Relaxed structures: Ru

One point defect at a time was put into pure Ru: Ru vacancy; B interstitial; O interstitial. The perfect cell has 36 atoms. Its lattice was held, and the atoms relaxed.

A neutral Ru vacancy in Ru (P63/mmc), 36-atom cell, relaxed in PBE (Quantum ESPRESSO):
{"group": "P-6m2", "cell": {"a": 8.163, "c": 8.596}, "sites": [["Ru", "1b", 0, 0, 0.5], ["Ru", "1c", "1/3", "2/3", 0], ["Ru", "1d", "1/3", "2/3", 0.5], ["Ru", "1e", "2/3", "1/3", 0], ["Ru", "1f", "2/3", "1/3", 0.5], ["Ru", "6l", 0.0001, 0.3352, 0], ["Ru", "6m", 0.0011, 0.3331, 0.5], ["Ru", "6n", 0.1094, 0.2188, 0.2493], ["Ru", "6n", 0.1113, 0.5556, 0.25], ["Ru", "6n", 0.4436, 0.2218, 0.2509]]}

A neutral B interstitial in Ru (P63/mmc), 36-atom cell, relaxed in PBE (Quantum ESPRESSO):
{"group": "P-3m1", "cell": {"a": 8.163, "c": 8.596}, "sites": [["B", "1a", 0, 0, 0], ["Ru", "6i", 0.1109, 0.5554, 0.625], ["Ru", "6i", 0.1119, 0.2238, 0.6235], ["Ru", "6i", 0.1122, 0.5561, 0.1247], ["Ru", "6i", 0.1181, 0.2362, 0.1325], ["Ru", "6i", 0.2236, 0.4471, 0.3791], ["Ru", "6i", 0.2236, 0.4472, 0.8736]]}

A neutral O interstitial in Ru (P63/mmc), 36-atom cell, relaxed in PBE (Quantum ESPRESSO):
{"group": "P-3m1", "cell": {"a": 8.163, "c": 8.596}, "sites": [["O", "1a", 0, 0, 0], ["Ru", "6i", 0.111, 0.5555, 0.6248], ["Ru", "6i", 0.1118, 0.2235, 0.6237], ["Ru", "6i", 0.1122, 0.5561, 0.1247], ["Ru", "6i", 0.1207, 0.2415, 0.1327], ["Ru", "6i", 0.2231, 0.4462, 0.3784], ["Ru", "6i", 0.2241, 0.4481, 0.8726]]}
